Relaxed structures: Mg2ScZn9

One point defect at a time was put into Mg2ScZn9: Mg vacancy; Sc-on-Mg antisite; B interstitial. The perfect cell has 36 atoms. Its lattice was held, and the atoms relaxed.

Mg2ScZn9 (C2/m), relaxed in r2SCAN:
{"group": "C2/m", "cell": {"a": 8.903, "b": 5.14, "c": 8.789, "beta": 109.73}, "sites": [["Mg", "4i", 0.1409, 0, 0.4224], ["Sc", "2a", 0, 0, 0], ["Zn", "2d", 0, 0.5, 0.5], ["Zn", "4i", 0.0858, 0.5, 0.2517], ["Zn", "4i", 0.1672, 0.5, 0.0001], ["Zn", "8j", 0.1669, 0.247, 0.7478]]}

Mg2ScZn9 (C2/m), relaxed in PBEsol:
{"group": "C2/m", "cell": {"a": 8.86, "b": 5.115, "c": 8.758, "beta": 109.71}, "sites": [["Mg", "4i", 0.1407, 0, 0.4216], ["Sc", "2a", 0, 0, 0], ["Zn", "2d", 0, 0.5, 0.5], ["Zn", "4i", 0.0858, 0.5, 0.2516], ["Zn", "4i", 0.1671, 0.5, 0.9999], ["Zn", "8j", 0.167, 0.247, 0.7478]]}

Mg2ScZn9 (C2/m), relaxed in r2SCAN+D3(BJ):
{"group": "C2/m", "cell": {"a": 8.832, "b": 5.099, "c": 8.724, "beta": 109.72}, "sites": [["Mg", "4i", 0.141, 0, 0.4228], ["Sc", "2a", 0, 0, 0], ["Zn", "2d", 0, 0.5, 0.5], ["Zn", "4i", 0.086, 0.5, 0.2522], ["Zn", "4i", 0.1671, 0.5, 0.0001], ["Zn", "8j", 0.1668, 0.2469, 0.7474]]}

A neutral Mg vacancy in Mg2ScZn9 (C2/m), 36-atom cell, relaxed in r2SCAN:
35
Lattice="-2.5699 -1.4838 -8.2726 -7.7098 4.4513 0 7.7098 4.4513 0" pbc="T T T"
Zn -5.134 0.011 -8.265
Zn -2.596 4.436 -8.263
Zn -7.698 4.451 -8.265
Zn -7.694 1.493 -8.242
Sc -5.149 2.962 -8.247
Zn -1.262 0.726 -6.195
Zn -3.877 0.766 -6.176
Zn -7.676 2.979 -6.161
Zn -2.603 2.975 -6.174
Zn 2.567 2.995 -6.195
Zn -6.415 5.162 -6.176
Zn -3.865 5.161 -6.174
Zn -1.314 5.176 -6.19
Zn 1.312 5.216 -6.161
Mg -0.001 2.97 -4.788
Mg -2.569 7.416 -4.788
Zn -2.576 1.488 -4.141
Zn -5.139 5.928 -4.141
Zn 0.002 5.936 -4.133
Mg -7.635 4.406 -3.537
Mg -2.645 4.408 -3.536
Mg 2.568 4.538 -3.537
Zn -3.872 2.236 -2.065
Zn -1.266 2.226 -2.096
Zn 1.279 2.239 -2.088
Zn 3.864 2.242 -2.096
Zn -5.139 4.431 -2.065
Zn -0.005 4.435 -2.093
Zn 5.149 4.439 -2.088
Zn -1.302 6.681 -2.093
Zn 1.301 6.686 -2.046
Zn -0.006 2.972 -0.001
Sc -7.7 4.444 -0.018
Sc 2.568 4.464 -0.018
Zn -2.569 7.412 -0.001

A neutral Mg vacancy in Mg2ScZn9 (C2/m), 36-atom cell, relaxed in PBEsol:
35
Lattice="-2.5577 -1.4767 -8.2445 -7.6732 4.4301 0 7.6732 4.4301 0" pbc="T T T"
Zn -5.108 0.008 -8.238
Zn -7.659 1.485 -8.214
Sc -5.126 2.948 -8.218
Zn -7.662 4.433 -8.238
Zn -2.585 4.414 -8.237
Zn -1.257 0.723 -6.174
Zn -3.861 0.764 -6.154
Zn -2.593 2.961 -6.152
Zn 2.556 2.98 -6.174
Zn -6.384 5.134 -6.154
Zn -3.847 5.134 -6.152
Zn -1.307 5.152 -6.169
Zn -7.638 2.966 -6.141
Zn 1.307 5.193 -6.141
Mg -0.002 2.956 -4.779
Mg -2.557 7.381 -4.779
Zn -2.563 1.481 -4.126
Zn -5.114 5.901 -4.126
Zn 0.002 5.908 -4.118
Mg -7.593 4.382 -3.521
Mg -2.638 4.384 -3.519
Mg 2.556 4.524 -3.521
Zn -3.853 2.225 -2.056
Zn -1.257 2.211 -2.088
Zn 1.274 2.233 -2.081
Zn 3.844 2.236 -2.088
Zn -5.115 4.411 -2.056
Zn -0.01 4.413 -2.086
Zn 5.129 4.417 -2.081
Zn -1.299 6.645 -2.086
Zn 1.294 6.654 -2.038
Zn -0.005 2.957 0
Sc -7.662 4.422 -0.021
Sc 2.556 4.444 -0.021
Zn -2.557 7.378 0

A neutral Mg vacancy in Mg2ScZn9 (C2/m), 36-atom cell, relaxed in r2SCAN+D3(BJ):
35
Lattice="-2.5494 -1.4719 -8.2122 -7.6483 4.4158 0 7.6483 4.4158 0" pbc="T T T"
Zn -5.094 0.01 -8.205
Zn -7.635 1.48 -8.184
Sc -5.107 2.939 -8.183
Zn -7.637 4.415 -8.205
Zn -2.572 4.402 -8.203
Zn -1.252 0.72 -6.145
Zn -3.848 0.761 -6.127
Zn -7.614 2.957 -6.113
Zn -2.584 2.952 -6.125
Zn 2.547 2.971 -6.145
Zn -6.364 5.119 -6.127
Zn -3.834 5.118 -6.125
Zn -1.303 5.135 -6.139
Zn 1.303 5.176 -6.113
Mg -0.001 2.946 -4.749
Mg -2.548 7.357 -4.749
Zn -2.557 1.477 -4.11
Zn -5.098 5.879 -4.11
Zn 0.004 5.89 -4.102
Mg -7.575 4.372 -3.514
Mg -2.623 4.373 -3.512
Mg 2.548 4.501 -3.514
Zn -3.842 2.219 -2.056
Zn -1.256 2.208 -2.084
Zn 1.268 2.222 -2.077
Zn 3.834 2.224 -2.084
Zn -5.098 4.395 -2.056
Zn -0.005 4.399 -2.08
Zn 5.107 4.403 -2.077
Zn -1.292 6.627 -2.08
Zn 1.292 6.634 -2.04
Zn -0.005 2.948 0
Sc -7.64 4.409 -0.017
Sc 2.548 4.427 -0.017
Zn -2.549 7.353 0

A neutral Sc-on-Mg antisite in Mg2ScZn9 (C2/m), 36-atom cell, relaxed in r2SCAN:
36
Lattice="-2.5699 -1.4838 -8.2726 -7.7098 4.4513 0 7.7098 4.4513 0" pbc="T T T"
Sc -5.121 2.978 -8.21
Sc 0.002 2.95 -8.182
Sc 5.126 2.978 -8.182
Zn -1.28 0.732 -6.204
Zn -3.894 0.761 -6.204
Zn -7.685 2.989 -6.183
Zn -2.591 2.991 -6.2
Zn 2.564 2.977 -6.204
Zn -6.428 5.149 -6.204
Zn -3.845 5.163 -6.2
Zn -1.287 5.192 -6.185
Zn 1.315 5.204 -6.183
Mg 0 2.963 -4.784
Mg 5.136 2.97 -4.784
Sc -5.138 2.969 -4.7
Zn -2.593 1.498 -4.145
Zn -5.139 5.908 -4.145
Zn 0.023 5.948 -4.13
Mg -0.005 0 -3.506
Mg 2.568 4.447 -3.506
Mg -2.559 4.458 -3.508
Zn -3.866 2.232 -2.11
Zn -1.241 2.196 -2.084
Zn 1.284 2.277 -2.094
Zn 3.851 2.279 -2.084
Zn -5.14 4.438 -2.11
Zn -0.048 4.426 -2.078
Zn 5.184 4.425 -2.094
Zn -1.331 6.648 -2.078
Zn 1.3 6.685 -2.105
Zn -5.141 2.967 -0.017
Zn 0.007 2.962 -0.009
Zn 5.138 2.977 -0.009
Zn -5.153 5.916 -0.027
Zn 5.116 5.933 -0.027
Zn 0.033 5.954 -0.021

A neutral Sc-on-Mg antisite in Mg2ScZn9 (C2/m), 36-atom cell, relaxed in PBEsol:
36
Lattice="-2.5577 -1.4767 -8.2445 -7.6732 4.4301 0 7.6732 4.4301 0" pbc="T T T"
Sc 0.002 2.935 -8.155
Sc -5.095 2.965 -8.174
Sc 5.1 2.964 -8.155
Zn -1.273 0.727 -6.185
Zn -3.877 0.761 -6.183
Zn -7.644 2.974 -6.16
Zn -2.583 2.977 -6.179
Zn 2.551 2.964 -6.185
Zn -6.395 5.122 -6.183
Zn -3.829 5.135 -6.179
Zn -1.282 5.167 -6.164
Zn 1.311 5.183 -6.16
Mg 0 2.948 -4.775
Mg 5.111 2.956 -4.775
Sc -5.113 2.955 -4.681
Zn -2.581 1.491 -4.133
Zn -5.115 5.879 -4.133
Zn 0.023 5.92 -4.115
Mg -7.674 4.427 -3.49
Mg -2.551 4.434 -3.49
Mg 2.555 4.431 -3.49
Zn -3.849 2.222 -2.105
Zn -1.234 2.184 -2.078
Zn 1.279 2.267 -2.088
Zn 3.832 2.269 -2.078
Zn -5.115 4.416 -2.105
Zn -0.049 4.405 -2.071
Zn 5.161 4.404 -2.088
Zn -1.325 6.615 -2.071
Zn 1.295 6.654 -2.099
Zn 0.007 2.946 -0.008
Zn -5.116 2.953 -0.014
Zn 5.113 2.963 -0.008
Zn -5.128 5.884 -0.029
Zn 0.035 5.927 -0.021
Zn 5.09 5.907 -0.029

A neutral Sc-on-Mg antisite in Mg2ScZn9 (C2/m), 36-atom cell, relaxed in r2SCAN+D3(BJ):
36
Lattice="-2.5494 -1.4719 -8.2122 -7.6483 4.4158 0 7.6483 4.4158 0" pbc="T T T"
Sc -5.083 2.953 -8.156
Sc 0.001 2.929 -8.127
Sc 5.087 2.953 -8.127
Zn -1.269 0.726 -6.155
Zn -3.861 0.752 -6.156
Zn -2.568 2.967 -6.152
Zn 2.544 2.954 -6.155
Zn -6.378 5.112 -6.156
Zn -3.813 5.124 -6.152
Zn -7.627 2.965 -6.136
Zn -1.278 5.15 -6.137
Zn 1.304 5.16 -6.136
Sc -5.097 2.945 -4.666
Mg 0 2.939 -4.746
Mg 5.095 2.946 -4.746
Zn -2.569 1.484 -4.115
Zn -5.098 5.865 -4.115
Zn 0.02 5.899 -4.1
Mg -0.005 0 -3.482
Mg -2.539 4.422 -3.484
Mg 2.547 4.411 -3.482
Zn -3.835 2.214 -2.095
Zn -1.231 2.18 -2.072
Zn 1.273 2.258 -2.081
Zn 3.821 2.259 -2.072
Zn -5.099 4.403 -2.095
Zn -0.046 4.39 -2.067
Zn 5.141 4.389 -2.081
Zn -1.32 6.596 -2.067
Zn 1.289 6.632 -2.089
Zn -5.1 2.943 -0.015
Zn 0.007 2.938 -0.009
Zn 5.097 2.953 -0.009
Zn -5.112 5.87 -0.026
Zn 0.03 5.905 -0.02
Zn 5.078 5.885 -0.026

A neutral B interstitial in Mg2ScZn9 (C2/m), 36-atom cell, relaxed in r2SCAN:
37
Lattice="-2.5699 -1.4838 -8.2726 -7.7098 4.4513 0 7.7098 4.4513 0" pbc="T T T"
Sc 0.013 2.945 -8.27
Sc 4.954 2.946 -7.995
Zn -3.89 0.735 -6.196
Zn -1.277 0.692 -6.227
Zn -2.529 2.965 -6.185
Zn 2.503 2.97 -6.247
Zn -6.458 5.133 -6.219
Zn -3.861 5.137 -6.242
Zn -1.316 5.19 -6.197
Zn 1.274 5.181 -6.239
Zn -7.713 2.966 -6.146
Mg -5.095 2.932 -4.845
Mg 0.023 2.924 -4.812
Mg 5.134 2.965 -4.755
Zn -2.523 1.44 -4.155
Zn 2.602 1.533 -4.211
Zn 0.041 5.904 -4.133
Mg -2.407 4.404 -3.638
Mg -7.72 4.423 -3.515
Mg 2.558 4.438 -3.546
Zn -4.64 4.376 -2.348
Zn -3.892 2.087 -2.102
Zn 1.257 2.134 -2.13
Zn -1.299 2.246 -2.089
Zn 3.853 2.278 -2.128
Zn 0.04 4.4 -2.103
Zn 5.149 4.402 -2.09
Zn -1.323 6.615 -2.101
Zn 1.299 6.766 -2.122
B -6.467 4.453 -1.419
Zn -5.198 5.789 -0.065
Zn -2.607 1.498 -0.023
Zn 0.033 2.985 -0.006
Zn -5.216 3.056 -0.044
Sc -2.512 4.415 -0.04
Zn 0.038 5.883 -0.02
Zn -2.624 7.338 -0.034

A neutral B interstitial in Mg2ScZn9 (C2/m), 36-atom cell, relaxed in PBEsol:
37
Lattice="-2.5577 -1.4767 -8.2445 -7.6732 4.4301 0 7.6732 4.4301 0" pbc="T T T"
Sc 4.929 2.93 -7.97
Zn -3.872 0.73 -6.173
Zn -1.274 0.687 -6.205
Zn -2.517 2.951 -6.165
Zn 2.493 2.956 -6.228
Zn -6.429 5.108 -6.201
Zn -3.844 5.112 -6.224
Zn -1.312 5.168 -6.175
Zn 1.267 5.16 -6.219
Zn -7.68 2.953 -6.125
Mg -5.075 2.922 -4.831
Mg 0.025 2.909 -4.806
Mg 5.105 2.949 -4.743
Zn 2.585 1.521 -4.195
Zn -2.515 1.436 -4.138
Zn 0.041 5.876 -4.118
Mg -2.382 4.383 -3.627
Mg -7.686 4.403 -3.501
Mg 2.544 4.417 -3.528
Zn -4.598 4.351 -2.342
Zn -3.881 2.064 -2.084
Zn 1.246 2.123 -2.125
Zn -1.294 2.238 -2.078
Zn 3.829 2.272 -2.119
Zn 0.047 4.38 -2.093
Zn 5.133 4.379 -2.081
Zn -1.317 6.582 -2.09
Zn 1.289 6.742 -2.116
B -6.426 4.436 -1.416
Zn -5.177 5.761 -0.065
Zn -2.592 1.493 -0.02
Zn -5.197 3.044 -0.041
Zn 0.034 2.968 -0.005
Sc -2.5 4.394 -0.043
Sc 2.573 4.409 -0.003
Zn 0.043 5.856 -0.022
Zn -2.615 7.302 -0.032

A neutral B interstitial in Mg2ScZn9 (C2/m), 36-atom cell, relaxed in r2SCAN+D3(BJ):
37
Lattice="-2.5494 -1.4719 -8.2122 -7.6483 4.4158 0 7.6483 4.4158 0" pbc="T T T"
Sc 4.916 2.921 -7.92
Zn -1.267 0.687 -6.178
Zn 2.484 2.946 -6.194
Zn -6.406 5.092 -6.17
Zn -3.83 5.092 -6.189
Zn -1.304 5.148 -6.15
Zn 1.266 5.14 -6.192
Zn -3.859 0.728 -6.144
Zn -7.652 2.942 -6.103
Zn -2.51 2.941 -6.14
Mg -5.056 2.908 -4.805
Mg 0.022 2.903 -4.776
Mg -2.554 7.354 -4.714
Zn 2.582 1.516 -4.177
Zn -2.503 1.43 -4.123
Zn 0.04 5.856 -4.106
Mg -2.388 4.369 -3.612
Mg -7.661 4.39 -3.51
Mg 2.538 4.403 -3.523
Zn -4.603 4.34 -2.325
Zn -3.861 2.067 -2.086
Zn 1.25 2.128 -2.122
Zn -1.284 2.225 -2.077
Zn 3.823 2.261 -2.112
Zn 0.04 4.367 -2.088
Zn 5.113 4.366 -2.078
Zn -1.31 6.564 -2.089
Zn 1.29 6.712 -2.115
B -6.437 4.424 -1.42
Zn -5.157 5.746 -0.066
Zn -2.581 1.483 -0.022
Zn -5.173 3.029 -0.047
Zn 0.032 2.955 -0.006
Sc -2.492 4.379 -0.036
Sc 2.561 4.394 -0.002
Zn 0.038 5.841 -0.021
Zn -2.6 7.281 -0.031
